Li2Sr (Fd-3m)

This crystal was modelled from Li2Ca (Fd-3m) by replacing Ca by Sr.

Method
VASP relaxed the cell in PBEsol, with PBE PAW potentials (Li_sv, Sr_sv), a 520 eV cutoff, Gaussian smearing of 0.1 eV. A copy was also relaxed with the machine-learned potential PET-OMat-S, r2SCAN (VASP) and LDA (Quantum ESPRESSO).

Computing times, on virtual CPUs of a shared Intel Xeon server
Method | k-points | One run
PBEsol (VASP) | 7×7×7 | not given
LDA (Quantum ESPRESSO) | 7×7×7 | 2.5 min on 1 CPU
r2SCAN (VASP) | 7×7×7 | not given
PET-OMat-S | n/a | under 1 s on 1 CPU
One run is the wall time to compute the 6-atom cell from scratch, at fixed geometry with those k-points, plus any analysis of its bands, orbitals and charges, which differs between methods.

The density of states is a broadened average over interpolated bands, and can be 20% or more from the value at the Fermi level itself.

Properties
Property | PBEsol | PET-OMat-S | r2SCAN | LDA
Formation energy (eV/atom) | 0.005 | 0.007 | −0.004 | 0.012
Volume per atom (Å³) | 31.28 | 32.28 | 33.30 | 29.30
Bulk modulus (GPa) | n/a | 13 | n/a | 14
Density of states at E_F (states/eV per atom) | 1.00 | n/a | 0.87 | 1.02
Highest phonon at Γ (cm⁻¹) | n/a | 247 | n/a | 286

It has no band gap in PBEsol.

Stability
At 0 K, PBEsol in the program GPAW finds no imaginary vibration at the zone centre.

Structure
The crystal is cubic (Fd-3m). Its primitive cell in POSCAR format:
Li2Sr
1.0
0 4.5442 4.5442
4.5442 0 4.5442
4.5442 4.5442 0
Li Sr
4 2
Direct
0.625 0.625 0.125
0.625 0.125 0.625
0.625 0.625 0.625
0.125 0.625 0.625
0.25 0.25 0.25
0 0 0